Trigonal SrAg2Zn from first principles

The starting structure is a calculated one from the Alexandria database (agm002325404).

How was it computed?
Structure relaxed by r2SCAN in our DFT code. Also run on that structure: the hybrid HSE06 (our DFT code). Relaxed separately: PBEsol (our DFT code) and the machine-learned potential PET-OMat-S.

Computing times, on virtual CPUs of a shared AMD EPYC server
Method | k-points | One run
r2SCAN (our DFT code) | 9×9×9 | 40 s on 1 CPU
r2SCAN (VASP) | 9×9×9 | not given
PBEsol (our DFT code) | 9×9×9 | 27 s on 1 CPU
r2SCAN-L (VASP) | 9×9×9 | not given
r2SCAN+SOC (our DFT code) | 9×9×9 | 70 s on 1 CPU
HSE06 (our DFT code) | 9×9×9 | 31 s on 8 CPUs
PET-OMat-S | n/a | under 1 s on 1 CPU
One run is the wall time to compute the 4-atom cell from scratch, at fixed geometry with those k-points, plus any analysis of its bands, orbitals and charges, which differs between methods.

The Fermi velocity is from interpolated bands, which at times puts it 10 to 20% too low. HSE06 tends to make a metal's bands too wide and its moments too large, so a GGA is often nearer to measurement. The density of states is a broadened average over interpolated bands, and can be 20% or more from the value at the Fermi level itself.

Where are the atoms?
Trigonal, R-3m (No. 166, hexagonal axes), with a = 4.565 Å, c = 16.123 Å
Zn 3b (0, 0, 1/2)
Sr 3a (0, 0, 0)
Ag 6c (0, 0, 0.2001)

What does the calculation predict?
Formation energy (eV/atom): r2SCAN gives −0.217, PBEsol gives −0.207, PET-OMat-S gives −0.246
Volume per atom (Å³): r2SCAN gives 24.25, PBEsol gives 23.45, PET-OMat-S gives 24.85
Bulk modulus (GPa): PBEsol gives 47, PET-OMat-S gives 40
Density of states at E_F (states/eV per atom): r2SCAN gives 0.43, HSE06 gives 0.39, PBEsol gives 0.43
Shear modulus (GPa): PBEsol gives 21, PET-OMat-S gives 17
Debye temperature from elasticity (K): PBEsol gives 208, PET-OMat-S gives 191
Highest phonon at Γ (cm⁻¹): PBEsol gives 174, PET-OMat-S gives 152
Mean Fermi velocity (10⁵ m/s): r2SCAN gives 7.9, HSE06 gives 8.8, PBEsol gives 7.7

It has no band gap in r2SCAN. It has none in HSE06 either.

What is known of its stability?
At 0 K, PBEsol finds no imaginary vibration at the zone centre.